Relaxed structures: PtS2

Sheets with different numbers of (001) layers were taken from layered PtS2, stacked as in the bulk. Each sheet stands free in vacuum, and its atoms and in-plane lattice relaxed.

PtS2 (Pbca), relaxed in r2SCAN+rVV10 (VASP):
{"group": "Pbca", "cell": {"a": 5.434, "b": 5.519, "c": 8.002}, "sites": [["Pt", "4a", 0, 0, 0], ["S", "8c", 0.1066, 0.1125, 0.4207]]}

PtS2 (Pbca), relaxed in rev-vdW-DF2 (VASP):
{"group": "Pbca", "cell": {"a": 5.456, "b": 5.543, "c": 7.925}, "sites": [["Pt", "4a", 0, 0, 0], ["S", "8c", 0.1067, 0.1127, 0.4179]]}

PtS2 (Pbca), relaxed in SCAN+rVV10 (VASP):
{"group": "Pbca", "cell": {"a": 5.394, "b": 5.475, "c": 8.069}, "sites": [["Pt", "4a", 0, 0, 0], ["S", "8c", 0.1081, 0.1139, 0.4219]]}

A sheet of PtS2 (Pbca), 1 layer, relaxed in r2SCAN+rVV10 (VASP):
6
Lattice="5.4057 0 0 0 5.5035 0 0 0 14.301" pbc="T T F"
S 3.273 0.618 6.502
S 4.836 3.37 6.502
Pt 0 0 7.151
Pt 2.703 2.752 7.151
S 0.57 2.133 7.799
S 2.133 4.885 7.799

A sheet of PtS2 (Pbca), 1 layer, relaxed in rev-vdW-DF2 (VASP):
6
Lattice="5.422 0 0 0 5.5247 0 0 0 14.301" pbc="T T F"
S 3.283 0.623 6.487
S 4.85 3.385 6.487
Pt 0 0 7.151
Pt 2.711 2.762 7.151
S 0.572 2.139 7.814
S 2.139 4.902 7.814

A sheet of PtS2 (Pbca), 1 layer, relaxed in SCAN+rVV10 (VASP):
6
Lattice="5.3665 0 0 0 5.4613 0 0 0 14.301" pbc="T T F"
S 3.256 0.622 6.507
S 4.794 3.353 6.507
Pt 0 0 7.151
Pt 2.683 2.731 7.151
S 0.573 2.109 7.794
S 2.11 4.839 7.794

A sheet of PtS2 (Pbca), 2 layers, relaxed in r2SCAN+rVV10 (VASP):
12
Lattice="5.4206 0 0 0 5.5112 0 0 0 18.2642" pbc="T T F"
S 3.286 0.621 6.486
S 4.845 3.376 6.486
Pt 2.717 2.753 7.146
Pt 5.414 5.509 7.146
S 0.574 2.137 7.769
S 2.136 4.893 7.769
S 3.284 2.137 10.496
S 4.846 4.893 10.496
Pt 0.006 2.753 11.118
Pt 2.704 5.509 11.118
S 0.576 0.621 11.778
S 2.135 3.376 11.778

A sheet of PtS2 (Pbca), 2 layers, relaxed in rev-vdW-DF2 (VASP):
12
Lattice="5.4401 0 0 0 5.5338 0 0 0 18.2642" pbc="T T F"
S 3.299 0.625 6.5
S 4.861 3.392 6.5
Pt 2.728 2.764 7.179
Pt 5.432 5.531 7.179
S 0.576 2.145 7.813
S 2.144 4.912 7.813
S 3.296 2.145 10.451
S 4.864 4.912 10.451
Pt 0.008 2.764 11.086
Pt 2.712 5.531 11.086
S 0.579 0.625 11.765
S 2.141 3.392 11.765

A sheet of PtS2 (Pbca), 2 layers, relaxed in SCAN+rVV10 (VASP):
12
Lattice="5.3851 0 0 0 5.471 0 0 0 18.2642" pbc="T T F"
S 3.274 0.625 6.464
S 4.804 3.36 6.464
Pt 2.698 2.734 7.111
Pt 5.38 5.469 7.111
S 0.58 2.112 7.728
S 2.113 4.848 7.728
S 3.272 2.112 10.536
S 4.806 4.848 10.536
Pt 0.005 2.734 11.153
Pt 2.687 5.469 11.153
S 0.581 0.625 11.8
S 2.111 3.36 11.8

A sheet of PtS2 (Pbca), 3 layers, relaxed in r2SCAN+rVV10 (VASP):
18
Lattice="5.4238 0 0 0 5.513 0 0 0 22.2273" pbc="T T F"
S 3.289 0.583 6.451
S 4.847 3.339 6.451
Pt 2.718 2.716 7.109
Pt 5.418 5.473 7.109
S 0.575 2.099 7.732
S 2.137 4.856 7.732
S 3.288 2.137 10.475
S 4.848 4.894 10.475
Pt 2.712 0 11.114
Pt 0 2.757 11.114
S 0.576 0.619 11.752
S 2.136 3.376 11.752
S 3.287 0.657 14.495
S 4.849 3.414 14.495
Pt 0.006 0.04 15.118
Pt 2.706 2.797 15.118
S 0.577 2.174 15.776
S 2.135 4.93 15.776

A sheet of PtS2 (Pbca), 3 layers, relaxed in rev-vdW-DF2 (VASP):
18
Lattice="5.4443 0 0 0 5.5364 0 0 0 22.2273" pbc="T T F"
S 3.302 0.615 6.486
S 4.864 3.383 6.486
Pt 2.729 2.754 7.162
Pt 5.437 5.522 7.162
S 0.578 2.134 7.797
S 2.145 4.902 7.797
S 3.301 2.145 10.459
S 4.866 4.914 10.459
Pt 2.722 0 11.114
Pt 0 2.768 11.114
S 0.579 0.623 11.768
S 2.143 3.391 11.768
S 3.3 0.634 14.43
S 4.867 3.402 14.43
Pt 0.007 0.014 15.065
Pt 2.715 2.782 15.065
S 0.58 2.153 15.741
S 2.142 4.921 15.741

A sheet of PtS2 (Pbca), 3 layers, relaxed in SCAN+rVV10 (VASP):
18
Lattice="5.3908 0 0 0 5.474 0 0 0 22.2273" pbc="T T F"
S 3.279 0.514 6.401
S 4.807 3.251 6.401
Pt 2.701 2.624 7.045
Pt 5.386 5.361 7.045
S 0.583 2.001 7.66
S 2.112 4.738 7.66
S 3.28 2.112 10.487
S 4.806 4.849 10.487
Pt 2.695 0 11.114
Pt 0 2.737 11.114
S 0.584 0.625 11.74
S 2.111 3.362 11.74
S 3.278 0.736 14.568
S 4.808 3.473 14.568
Pt 0.005 0.113 15.183
Pt 2.69 2.85 15.183
S 0.584 2.223 15.826
S 2.112 4.96 15.826

A sheet of PtS2 (Pbca), 4 layers, relaxed in r2SCAN+rVV10 (VASP):
24
Lattice="5.4262 0 0 0 5.5144 0 0 0 26.1905" pbc="T T F"
S 3.291 0.609 6.439
S 4.849 3.366 6.439
Pt 2.719 2.742 7.096
Pt 5.42 5.5 7.096
S 0.576 2.125 7.718
S 2.137 4.882 7.718
S 3.29 2.15 10.447
S 4.849 4.908 10.447
Pt 2.713 0.013 11.083
Pt 0.001 2.77 11.083
S 0.577 0.632 11.722
S 2.136 3.39 11.722
S 3.29 0.632 14.469
S 4.849 3.39 14.469
Pt -0.001 0.013 15.107
Pt 2.714 2.77 15.107
S 0.577 2.15 15.743
S 2.136 4.908 15.743
S 3.289 2.125 18.473
S 4.85 4.882 18.473
Pt 0.006 2.742 19.094
Pt 2.707 5.5 19.094
S 0.577 0.609 19.751
S 2.136 3.366 19.751

A sheet of PtS2 (Pbca), 4 layers, relaxed in rev-vdW-DF2 (VASP):
24
Lattice="5.447 0 0 0 5.5378 0 0 0 26.1905" pbc="T T F"
S 3.304 0.621 6.479
S 4.866 3.39 6.479
Pt 2.731 2.76 7.154
Pt 5.44 5.529 7.154
S 0.578 2.14 7.788
S 2.145 4.909 7.788
S 3.303 2.151 10.447
S 4.868 4.92 10.447
Pt 2.723 0.005 11.098
Pt 0.001 2.774 11.098
S 0.58 0.629 11.754
S 2.144 3.398 11.754
S 3.303 0.629 14.436
S 4.867 3.398 14.436
Pt 5.446 0.005 15.092
Pt 2.724 2.774 15.092
S 0.579 2.151 15.744
S 2.144 4.92 15.744
S 3.302 2.14 18.402
S 4.869 4.909 18.402
Pt 0.007 2.76 19.036
Pt 2.716 5.529 19.036
S 0.581 0.621 19.711
S 2.143 3.39 19.711

A sheet of PtS2 (Pbca), 4 layers, relaxed in SCAN+rVV10 (VASP):
24
Lattice="5.3909 0 0 0 5.474 0 0 0 26.1905" pbc="T T F"
S 3.279 0.583 6.373
S 4.807 3.32 6.373
Pt 2.701 2.695 7.019
Pt 5.385 5.432 7.019
S 0.581 2.075 7.635
S 2.114 4.812 7.635
S 3.278 2.155 10.419
S 4.809 4.892 10.419
Pt 2.695 0.04 11.047
Pt 0 2.777 11.047
S 0.584 0.663 11.677
S 2.112 3.4 11.677
S 3.279 0.663 14.513
S 4.807 3.4 14.513
Pt 0 0.04 15.144
Pt 2.696 2.777 15.144
S 0.582 2.155 15.771
S 2.113 4.892 15.771
S 3.277 2.075 18.555
S 4.81 4.812 18.555
Pt 0.006 2.695 19.171
Pt 2.69 5.432 19.171
S 0.584 0.583 19.818
S 2.112 3.32 19.818
